Relaxed structures from a DFT study of interstitial Ti in LiNbO3 (R3c)

They can include metastable forms and reference structures, such as a clean host or a free molecule. Learned potentials proposed many of the starting structures, and made any amorphous part.

A periodic cell (Li16Nb16O48Ti, charge +3, net moment 1 μB), relaxed in HSE06:
81
Lattice="-5.1376 -8.8986 0 -10.2753 0 0 -5.1376 -2.9662 -9.2559" pbc="T T T"
Li -5.152 -2.994 -9.214
Li -10.275 -2.997 -8.845
Nb -17.98 -10.44 -8.54
Nb -12.878 -10.422 -8.532
Nb -15.443 -5.983 -8.55
Nb -10.289 -5.971 -8.5
O -9.343 -10.678 -7.693
O -17.362 -8.914 -7.673
O -12.237 -8.901 -7.684
O -14.442 -7.306 -7.653
O -9.305 -7.305 -7.685
O -11.941 -6.185 -7.703
O -6.802 -6.212 -7.677
O -14.804 -4.479 -7.667
O -6.73 -2.843 -7.695
O -14.497 -10.656 -7.61
O -9.661 -4.463 -7.625
O -11.844 -2.84 -7.634
Li -10.3 -8.992 -7.151
Li -15.451 -8.974 -7
Li -12.859 -4.475 -6.98
Li -7.708 -4.489 -6.988
Nb -7.709 -7.473 -6.261
Nb -12.954 -7.447 -6.285
Nb -5.157 -3.048 -6.254
Nb -10.291 -2.999 -6.158
O -10.953 -10.396 -5.403
O -8.714 -8.808 -5.371
O -11.23 -7.641 -5.389
O -8.361 -5.966 -5.358
O -13.502 -5.948 -5.356
O -6.179 -4.339 -5.375
O -16.079 -10.375 -5.309
O -13.867 -8.763 -5.339
O -16.371 -7.686 -5.345
O -11.313 -4.326 -5.318
O -13.82 -3.237 -5.349
O -8.672 -3.229 -5.297
Li -15.439 -5.959 -4.676
Li -10.304 -5.944 -4.655
Li -12.88 -1.558 -4.677
Li -7.722 -1.552 -4.685
Nb -10.367 -8.864 -4.18
Nb -15.445 -8.929 -3.948
Nb -7.733 -4.577 -3.949
Nb -12.831 -4.494 -3.932
O -11.874 -9.192 -3.055
O -6.803 -9.155 -3.024
O -9.708 -7.521 -3.027
O -14.794 -7.402 -3.049
O -11.885 -5.809 -3.025
O -6.724 -5.839 -3.049
O -9.363 -4.777 -3.049
O -4.266 -4.635 -3.049
O -12.253 -2.965 -3.036
O -7.04 -3.024 -3.038
O -4.258 -1.399 -2.979
O -9.285 -1.347 -3.045
Li -12.835 -7.468 -2.38
Li -7.766 -7.435 -2.368
Li -10.299 -3.07 -2.373
Ti -5.161 -2.957 -2.24
Li -10.316 -8.922 -1.682
Nb -5.128 -6.067 -1.627
Nb -10.295 -5.974 -1.599
Nb -7.831 -1.513 -1.642
Nb -2.52 -1.47 -1.619
O -5.752 -4.385 -0.854
O -3.618 -2.835 -0.809
O -6.053 -1.706 -0.81
O -13.505 -8.916 -0.731
O -8.462 -8.918 -0.732
O -11.244 -7.386 -0.744
O -6.159 -7.285 -0.715
O -13.791 -6.209 -0.729
O -8.666 -6.208 -0.731
O -10.934 -4.468 -0.727
O -8.736 -2.853 -0.741
O -11.228 -1.725 -0.696
Li -12.87 -4.496 -0.074
Li -7.703 -4.507 -0.098

A periodic cell (Li16Nb16O48Ti, charge +3, net moment 1 μB), relaxed in HSE06:
81
Lattice="-5.1376 -8.8986 0 -10.2753 0 0 -5.1376 -2.9662 -9.2559" pbc="T T T"
Nb -17.913 -10.376 -8.583
Nb -12.907 -10.341 -8.578
Nb -15.443 -6.02 -8.579
Nb -10.285 -5.946 -8.427
O -14.506 -10.626 -7.655
O -9.372 -10.546 -7.709
O -17.358 -8.857 -7.652
O -14.41 -7.268 -7.652
O -14.722 -4.443 -7.706
O -6.765 -2.862 -7.704
O -12.231 -8.916 -7.632
O -9.272 -7.257 -7.591
O -11.931 -6.182 -7.597
O -6.748 -6.153 -7.638
O -9.662 -4.414 -7.59
O -11.884 -2.781 -7.633
Li -10.295 -8.867 -6.96
Li -12.803 -4.481 -6.966
Li -7.752 -4.503 -6.966
Li -15.422 -8.918 -6.927
Nb -5.146 -2.978 -6.661
Nb -7.695 -7.475 -6.212
Nb -12.907 -7.428 -6.21
Nb -10.262 -2.937 -6.21
O -10.889 -10.418 -5.302
O -16.059 -10.34 -5.335
O -13.876 -8.748 -5.334
O -8.704 -8.736 -5.304
O -16.351 -7.653 -5.325
O -11.22 -7.678 -5.325
O -13.497 -5.932 -5.3
O -8.322 -5.885 -5.334
O -11.326 -4.28 -5.335
O -6.117 -4.235 -5.297
O -13.859 -3.194 -5.3
O -8.673 -3.179 -5.293
Li -17.95 -10.371 -4.669
Li -12.902 -10.367 -4.664
Li -15.427 -5.999 -4.659
Li -10.289 -5.944 -4.72
Ti -5.156 -2.981 -4.128
Nb -15.425 -8.913 -3.886
Nb -10.336 -8.825 -3.936
Nb -7.77 -4.555 -3.938
Nb -12.755 -4.463 -3.937
O -4.287 -4.492 -3.078
O -6.888 -2.98 -3.074
O -4.277 -1.478 -3.077
O -6.798 -9.167 -3.03
O -11.915 -9.124 -3.018
O -14.816 -7.364 -3.027
O -9.637 -7.388 -3.002
O -11.86 -5.791 -3.003
O -6.733 -5.774 -3.01
O -9.371 -4.67 -3.009
O -12.218 -2.958 -3.012
O -9.252 -1.318 -3.026
Li -7.697 -7.473 -2.335
Li -12.9 -7.431 -2.342
Li -10.262 -2.944 -2.337
Li -5.156 -2.987 -1.763
Nb -10.287 -5.945 -1.603
Nb -5.162 -5.939 -1.58
Nb -7.706 -1.492 -1.581
Nb -2.586 -1.511 -1.581
O -8.367 -8.873 -0.759
O -13.785 -6.153 -0.753
O -8.72 -2.822 -0.761
O -13.472 -8.877 -0.719
O -11.279 -7.261 -0.698
O -6.16 -7.245 -0.719
O -8.659 -6.152 -0.691
O -10.927 -4.434 -0.698
O -11.236 -1.727 -0.715
O -5.761 -4.432 -0.646
O -3.596 -2.789 -0.649
O -6.102 -1.731 -0.641
Li -15.425 -8.915 -0.373
Li -2.624 -4.458 -0.025
Li -7.691 -4.423 -0.021
Li -5.129 -0.055 -0.02

A periodic cell (Li16Nb16O48Ti, charge +4), relaxed in DD-RSH-CAM:
81
Lattice="-5.1376 -8.8986 0 -10.2753 0 0 -5.1376 -2.9662 -9.2559" pbc="T T T"
Li -5.157 -3 -9.197
Li -10.25 -2.98 -8.83
Nb -17.971 -10.445 -8.531
Nb -12.872 -10.408 -8.519
Nb -15.461 -5.987 -8.548
Nb -10.297 -5.974 -8.473
O -9.326 -10.694 -7.699
O -17.384 -8.914 -7.657
O -12.265 -8.903 -7.664
O -9.307 -7.286 -7.663
O -11.94 -6.192 -7.688
O -6.795 -6.236 -7.668
O -14.837 -4.479 -7.677
O -6.721 -2.819 -7.699
O -14.484 -10.676 -7.593
O -14.44 -7.284 -7.642
O -9.679 -4.463 -7.62
O -11.823 -2.815 -7.626
Li -10.305 -9.006 -7.168
Li -15.453 -8.97 -7.017
Li -12.869 -4.451 -7.015
Li -7.692 -4.493 -7.015
Nb -7.707 -7.495 -6.257
Nb -12.983 -7.421 -6.28
Nb -5.153 -3.045 -6.26
Nb -10.26 -2.977 -6.154
O -10.928 -10.387 -5.411
O -11.255 -7.643 -5.374
O -6.181 -4.313 -5.375
O -13.824 -3.249 -5.363
O -16.047 -10.379 -5.293
O -8.725 -8.783 -5.35
O -13.889 -8.728 -5.326
O -16.391 -7.715 -5.328
O -8.32 -5.958 -5.336
O -13.503 -5.943 -5.328
O -11.316 -4.3 -5.301
O -8.674 -3.226 -5.263
Li -15.452 -5.959 -4.698
Li -10.288 -5.937 -4.665
Li -12.883 -1.55 -4.717
Li -7.714 -1.527 -4.715
Nb -10.407 -8.849 -4.191
Nb -7.723 -4.607 -3.966
Nb -12.781 -4.464 -3.958
Nb -15.439 -8.924 -3.945
O -11.876 -9.199 -3.057
O -6.798 -9.182 -3.018
O -9.73 -7.545 -3.014
O -14.821 -7.392 -3.041
O -11.885 -5.766 -3.017
O -6.702 -5.82 -3.048
O -9.319 -4.788 -3.038
O -4.29 -4.523 -3.006
O -12.261 -2.963 -3.036
O -6.904 -3.045 -2.99
O -4.309 -1.476 -2.966
O -9.258 -1.335 -3.049
Li -12.836 -7.454 -2.39
Li -7.778 -7.432 -2.382
Li -10.291 -3.083 -2.365
Ti -5.139 -3.003 -2.249
Li -10.347 -8.95 -1.68
Nb -5.13 -6.078 -1.614
Nb -10.287 -5.989 -1.589
Nb -7.846 -1.512 -1.648
Nb -2.528 -1.45 -1.634
O -6.043 -1.78 -0.863
O -5.726 -4.384 -0.845
O -3.693 -2.832 -0.849
O -13.459 -8.937 -0.711
O -8.459 -8.934 -0.735
O -11.249 -7.371 -0.739
O -6.168 -7.26 -0.699
O -13.8 -6.229 -0.733
O -8.672 -6.232 -0.722
O -10.906 -4.483 -0.72
O -8.757 -2.832 -0.749
O -11.283 -1.759 -0.682
Li -12.875 -4.507 -0.099
Li -7.715 -4.495 -0.116

A periodic cell (Li16Nb16O48Ti, charge +3, net moment 1 μB), relaxed in DD-RSH-CAM:
81
Lattice="-5.1376 -8.8986 0 -10.2753 0 0 -5.1376 -2.9662 -9.2559" pbc="T T T"
Nb -17.912 -10.376 -8.585
Nb -12.908 -10.34 -8.58
Nb -15.445 -6.022 -8.58
Nb -10.285 -5.946 -8.428
O -14.488 -10.644 -7.653
O -9.361 -10.572 -7.696
O -17.383 -8.863 -7.651
O -14.403 -7.243 -7.65
O -14.752 -4.439 -7.693
O -6.747 -2.838 -7.691
O -12.252 -8.918 -7.636
O -9.266 -7.237 -7.588
O -11.916 -6.196 -7.594
O -6.736 -6.169 -7.641
O -9.683 -4.42 -7.588
O -11.876 -2.762 -7.637
Li -10.294 -8.865 -6.969
Li -12.802 -4.483 -6.974
Li -7.755 -4.502 -6.974
Li -15.422 -8.918 -6.932
Nb -5.146 -2.978 -6.651
Nb -7.697 -7.472 -6.211
Nb -12.904 -7.428 -6.209
Nb -10.264 -2.94 -6.209
O -10.868 -10.425 -5.299
O -16.04 -10.344 -5.335
O -13.882 -8.73 -5.335
O -8.71 -8.711 -5.303
O -16.364 -7.668 -5.326
O -11.231 -7.696 -5.325
O -13.472 -5.938 -5.298
O -8.301 -5.886 -5.333
O -11.336 -4.261 -5.334
O -6.122 -4.213 -5.294
O -13.875 -3.208 -5.297
O -8.691 -3.197 -5.292
Li -17.949 -10.367 -4.679
Li -12.906 -10.368 -4.674
Li -15.423 -6.002 -4.669
Li -10.289 -5.944 -4.728
Ti -5.154 -2.982 -4.095
Nb -15.425 -8.913 -3.888
Nb -10.339 -8.829 -3.936
Nb -7.765 -4.555 -3.937
Nb -12.757 -4.459 -3.936
O -4.272 -4.51 -3.079
O -6.911 -2.985 -3.075
O -4.269 -1.456 -3.078
O -6.783 -9.182 -3.028
O -11.905 -9.136 -3.017
O -14.837 -7.369 -3.026
O -9.66 -7.395 -2.998
O -11.854 -5.768 -2.998
O -6.727 -5.759 -3.009
O -9.353 -4.687 -3.004
O -12.234 -2.961 -3.011
O -9.246 -1.297 -3.024
Li -7.697 -7.477 -2.342
Li -12.904 -7.428 -2.349
Li -10.258 -2.942 -2.344
Li -5.156 -2.987 -1.752
Nb -10.287 -5.945 -1.606
Nb -5.165 -5.94 -1.581
Nb -7.706 -1.49 -1.582
Nb -2.584 -1.513 -1.582
O -8.343 -8.88 -0.757
O -13.802 -6.171 -0.75
O -8.726 -2.798 -0.758
O -13.455 -8.88 -0.719
O -11.29 -7.237 -0.693
O -6.166 -7.229 -0.718
O -8.674 -6.173 -0.687
O -10.901 -4.436 -0.693
O -3.603 -2.772 -0.651
O -11.247 -1.74 -0.715
O -5.743 -4.434 -0.649
O -6.113 -1.746 -0.644
Li -15.425 -8.915 -0.39
Li -2.627 -4.459 -0.035
Li -7.69 -4.419 -0.031
Li -5.125 -0.057 -0.029

A periodic cell (Li16Nb16O48Ti, charge +2), relaxed in DD-RSH-CAM:
81
Lattice="-5.1376 -8.8986 0 -10.2753 0 0 -5.1376 -2.9662 -9.2559" pbc="T T T"
Nb -17.945 -10.377 -8.559
Nb -12.894 -10.366 -8.554
Nb -15.427 -5.995 -8.557
Nb -10.284 -5.946 -8.445
O -14.505 -10.637 -7.654
O -9.338 -10.548 -7.705
O -14.398 -7.26 -7.652
O -14.738 -4.473 -7.7
O -6.782 -2.834 -7.703
O -17.373 -8.852 -7.65
O -12.246 -8.915 -7.632
O -9.272 -7.238 -7.599
O -11.914 -6.191 -7.606
O -6.742 -6.168 -7.64
O -9.678 -4.423 -7.599
O -11.873 -2.77 -7.635
Li -10.295 -8.88 -6.965
Li -12.81 -4.477 -6.972
Li -7.745 -4.502 -6.976
Li -15.422 -8.917 -6.949
Nb -5.15 -2.98 -6.566
Nb -7.697 -7.468 -6.218
Nb -12.9 -7.429 -6.215
Nb -10.266 -2.944 -6.214
O -10.901 -10.374 -5.292
O -16.038 -10.347 -5.33
O -13.881 -8.727 -5.329
O -8.713 -8.714 -5.311
O -16.367 -7.668 -5.32
O -11.233 -7.674 -5.325
O -13.474 -5.933 -5.309
O -8.318 -5.898 -5.334
O -11.317 -4.269 -5.334
O -6.146 -4.268 -5.286
O -13.818 -3.201 -5.285
O -8.685 -3.196 -5.302
Li -17.944 -10.361 -4.675
Li -12.916 -10.363 -4.666
Li -15.422 -6.013 -4.659
Li -10.289 -5.944 -4.702
Ti -5.155 -2.979 -4.199
Nb -15.425 -8.913 -3.89
Nb -10.341 -8.838 -3.935
Nb -7.753 -4.551 -3.937
Nb -12.765 -4.452 -3.933
O -4.275 -4.513 -3.091
O -6.914 -2.978 -3.086
O -4.264 -1.458 -3.09
O -6.785 -9.176 -3.029
O -11.913 -9.126 -3.01
O -14.831 -7.37 -3.029
O -9.662 -7.398 -3.004
O -11.855 -5.766 -3.005
O -6.73 -5.77 -3.004
O -9.348 -4.688 -3.009
O -12.22 -2.959 -3.006
O -9.25 -1.302 -3.027
Li -7.712 -7.466 -2.324
Li -12.889 -7.42 -2.332
Li -10.257 -2.958 -2.328
Li -5.157 -2.988 -1.809
Nb -10.287 -5.946 -1.589
Nb -5.164 -5.94 -1.584
Nb -7.704 -1.488 -1.587
Nb -2.585 -1.512 -1.586
O -8.351 -8.883 -0.76
O -13.801 -6.161 -0.755
O -8.72 -2.801 -0.762
O -13.459 -8.885 -0.719
O -11.295 -7.235 -0.7
O -6.161 -7.228 -0.719
O -8.67 -6.179 -0.696
O -10.898 -4.434 -0.7
O -5.749 -4.429 -0.663
O -3.605 -2.779 -0.665
O -11.253 -1.738 -0.716
O -6.106 -1.743 -0.657
Li -15.426 -8.915 -0.286
Li -2.601 -4.457 -0.032
Li -7.701 -4.44 -0.031
Li -5.14 -0.035 -0.027

A periodic cell (Li16Nb16O48Ti, charge +3, net moment 1 μB), relaxed in DD-RSH-CAM:
81
Lattice="-5.1376 -8.8986 0 -10.2753 0 0 -5.1376 -2.9662 -9.2559" pbc="T T T"
Li -5.156 -2.992 -9.217
Li -10.275 -2.993 -8.837
Nb -17.979 -10.441 -8.539
Nb -12.88 -10.421 -8.53
Nb -15.446 -5.982 -8.549
Nb -10.287 -5.971 -8.494
O -9.331 -10.692 -7.694
O -17.383 -8.92 -7.672
O -12.259 -8.906 -7.681
O -14.436 -7.283 -7.653
O -9.299 -7.286 -7.682
O -11.925 -6.203 -7.702
O -6.786 -6.232 -7.673
O -14.828 -4.48 -7.667
O -6.721 -2.822 -7.695
O -14.486 -10.672 -7.61
O -9.682 -4.46 -7.629
O -11.833 -2.821 -7.633
Li -10.302 -8.993 -7.159
Li -15.453 -8.973 -7.009
Li -12.859 -4.474 -6.988
Li -7.707 -4.488 -6.994
Nb -7.708 -7.473 -6.258
Nb -12.962 -7.444 -6.285
Nb -5.155 -3.051 -6.25
Nb -10.288 -2.999 -6.156
O -10.931 -10.402 -5.398
O -8.721 -8.786 -5.368
O -11.249 -7.658 -5.39
O -13.481 -5.95 -5.356
O -8.338 -5.97 -5.359
O -6.187 -4.318 -5.373
O -13.83 -3.251 -5.352
O -16.054 -10.38 -5.305
O -13.879 -8.741 -5.339
O -16.386 -7.706 -5.341
O -11.32 -4.306 -5.317
O -8.684 -3.245 -5.297
Li -15.439 -5.957 -4.684
Li -10.304 -5.941 -4.663
Li -12.88 -1.557 -4.689
Li -7.721 -1.555 -4.693
Nb -10.373 -8.864 -4.176
Nb -15.447 -8.93 -3.949
Nb -7.729 -4.576 -3.946
Nb -12.832 -4.491 -3.93
O -11.865 -9.203 -3.052
O -6.787 -9.176 -3.023
O -9.725 -7.529 -3.016
O -14.816 -7.407 -3.044
O -11.875 -5.787 -3.024
O -6.717 -5.822 -3.049
O -9.35 -4.794 -3.046
O -4.252 -4.654 -3.05
O -12.272 -2.968 -3.038
O -7.059 -3.032 -3.034
O -4.256 -1.384 -2.974
O -9.274 -1.329 -3.047
Li -12.832 -7.463 -2.387
Li -7.765 -7.436 -2.376
Li -10.301 -3.073 -2.376
Ti -5.157 -2.957 -2.249
Li -10.32 -8.923 -1.676
Nb -5.125 -6.069 -1.63
Nb -10.292 -5.979 -1.597
Nb -7.834 -1.508 -1.641
Nb -2.527 -1.471 -1.619
O -5.722 -4.382 -0.854
O -3.627 -2.819 -0.805
O -6.067 -1.728 -0.821
O -13.484 -8.92 -0.723
O -8.443 -8.919 -0.735
O -11.25 -7.369 -0.745
O -6.17 -7.258 -0.71
O -13.8 -6.227 -0.729
O -8.676 -6.223 -0.727
O -10.91 -4.476 -0.722
O -8.75 -2.831 -0.738
O -11.25 -1.746 -0.689
Li -12.868 -4.498 -0.08
Li -7.702 -4.503 -0.107
